Relaxed structures: MoSi3C4

One point defect at a time was put into MoSi3C4: C vacancy (site 1 of 4); C vacancy (site 3 of 4); Mo vacancy. The perfect cell has 32 atoms. Its lattice was held, and the atoms relaxed.

A neutral C vacancy (site 1 of 4) in MoSi3C4 (P3m1), 32-atom cell, relaxed in r2SCAN (VASP):
{"group": "P3m1", "cell": {"a": 6.196, "c": 10.593}, "sites": [["C", "1b", "1/3", "2/3", 0.2455], ["C", "1c", "2/3", "1/3", 0.0062], ["C", "1c", "2/3", "1/3", 0.4865], ["C", "3d", 0.0162, 0.5081, 0.7699], ["C", "3d", 0.1666, 0.3331, 0.0065], ["C", "3d", 0.1666, 0.3332, 0.4836], ["C", "3d", 0.3339, 0.1669, 0.2453], ["Mo", "1c", "2/3", "1/3", 0.6976], ["Mo", "3d", 0.1492, 0.2984, 0.6782], ["Si", "1a", 0, 0, 0.9428], ["Si", "1b", "1/3", "2/3", 0.4286], ["Si", "1c", "2/3", "1/3", 0.1874], ["Si", "3d", 0.0017, 0.5008, 0.9487], ["Si", "3d", 0.1661, 0.3322, 0.1878], ["Si", "3d", 0.3372, 0.1686, 0.4276]]}

A neutral C vacancy (site 1 of 4) in MoSi3C4 (P3m1), 32-atom cell, relaxed in PBEsol (GPAW):
{"group": "P3m1", "cell": {"a": 6.183, "c": 10.598}, "sites": [["C", "1b", "1/3", "2/3", 0.2457], ["C", "1c", "2/3", "1/3", 0.0054], ["C", "1c", "2/3", "1/3", 0.4892], ["C", "3d", 0.016, 0.508, 0.7683], ["C", "3d", 0.1662, 0.3324, 0.0059], ["C", "3d", 0.1666, 0.3331, 0.4855], ["C", "3d", 0.334, 0.167, 0.246], ["Mo", "1c", "2/3", "1/3", 0.6929], ["Mo", "3d", 0.1504, 0.3008, 0.6795], ["Si", "1a", 0, 0, 0.9404], ["Si", "1b", "1/3", "2/3", 0.4294], ["Si", "1c", "2/3", "1/3", 0.1873], ["Si", "3d", 0.0017, 0.5009, 0.9477], ["Si", "3d", 0.1661, 0.3321, 0.1877], ["Si", "3d", 0.3362, 0.1681, 0.4285]]}

A neutral C vacancy (site 3 of 4) in MoSi3C4 (P3m1), 32-atom cell, relaxed in r2SCAN (VASP):
{"group": "P3m1", "cell": {"a": 6.196, "c": 10.593}, "sites": [["C", "1a", 0, 0, 0.007], ["C", "1b", "1/3", "2/3", 0.772], ["C", "1c", "2/3", "1/3", 0.246], ["C", "3d", 0.1649, 0.3298, 0.2501], ["C", "3d", 0.3274, 0.1637, 0.7676], ["C", "3d", 0.5, 0, 0.0094], ["C", "3d", 0.502, 0.0041, 0.483], ["Mo", "1a", 0, 0, 0.6402], ["Mo", "3d", 0.0024, 0.5012, 0.6827], ["Si", "1a", 0, 0, 0.1884], ["Si", "1b", "1/3", "2/3", 0.9527], ["Si", "1c", "2/3", "1/3", 0.4252], ["Si", "3d", 0.1671, 0.3342, 0.4337], ["Si", "3d", 0.3328, 0.1664, 0.9474], ["Si", "3d", 0.5004, 0.0007, 0.1907]]}

A neutral C vacancy (site 3 of 4) in MoSi3C4 (P3m1), 32-atom cell, relaxed in PBEsol (GPAW):
{"group": "P3m1", "cell": {"a": 6.183, "c": 10.598}, "sites": [["C", "1a", 0, 0, 0.0072], ["C", "1b", "1/3", "2/3", 0.7702], ["C", "1c", "2/3", "1/3", 0.2466], ["C", "3d", 0.1649, 0.3297, 0.2506], ["C", "3d", 0.321, 0.1605, 0.7666], ["C", "3d", 0.5, 0.0001, 0.0092], ["C", "3d", 0.5017, 0.0033, 0.4847], ["Mo", "1a", 0, 0, 0.6421], ["Mo", "3d", 0.5002, 0.0005, 0.6821], ["Si", "1a", 0, 0, 0.188], ["Si", "1b", "1/3", "2/3", 0.9514], ["Si", "1c", "2/3", "1/3", 0.4261], ["Si", "3d", 0.1659, 0.3319, 0.4338], ["Si", "3d", 0.3326, 0.1663, 0.9469], ["Si", "3d", 0.5002, 0.0005, 0.1906]]}

A neutral Mo vacancy in MoSi3C4 (P3m1), 32-atom cell, relaxed in r2SCAN (VASP):
{"group": "P3m1", "cell": {"a": 6.196, "c": 10.593}, "sites": [["C", "1a", 0, 0, 0.0035], ["C", "1a", 0, 0, 0.4741], ["C", "1b", "1/3", "2/3", 0.7686], ["C", "1c", "2/3", "1/3", 0.244], ["C", "3d", 0.0002, 0.5001, 0.0076], ["C", "3d", 0.1676, 0.3353, 0.245], ["C", "3d", 0.3644, 0.1822, 0.7709], ["C", "3d", 0.5013, 0.0026, 0.4845], ["Mo", "3d", 0.5014, 0.0027, 0.6842], ["Si", "1a", 0, 0, 0.1893], ["Si", "1b", "1/3", "2/3", 0.9514], ["Si", "1c", "2/3", "1/3", 0.4252], ["Si", "3d", 0.0013, 0.5006, 0.1881], ["Si", "3d", 0.1643, 0.3285, 0.4285], ["Si", "3d", 0.3352, 0.1676, 0.9481]]}

A neutral Mo vacancy in MoSi3C4 (P3m1), 32-atom cell, relaxed in PBEsol (GPAW):
{"group": "P3m1", "cell": {"a": 6.183, "c": 10.598}, "sites": [["C", "1a", 0, 0, 0.2444], ["C", "1b", "1/3", "2/3", 0.0032], ["C", "1b", "1/3", "2/3", 0.4753], ["C", "1c", "2/3", "1/3", 0.7681], ["C", "3d", 0.1503, 0.3007, 0.7698], ["C", "3d", 0.3307, 0.1654, 0.4858], ["C", "3d", 0.3335, 0.1667, 0.0077], ["C", "3d", 0.5009, 0.0018, 0.2457], ["Mo", "3d", 0.3317, 0.1659, 0.6832], ["Si", "1a", 0, 0, 0.4255], ["Si", "1b", "1/3", "2/3", 0.1891], ["Si", "1c", "2/3", "1/3", 0.9508], ["Si", "3d", 0.0037, 0.5019, 0.429], ["Si", "3d", 0.1656, 0.3311, 0.9475], ["Si", "3d", 0.3345, 0.1673, 0.1881]]}
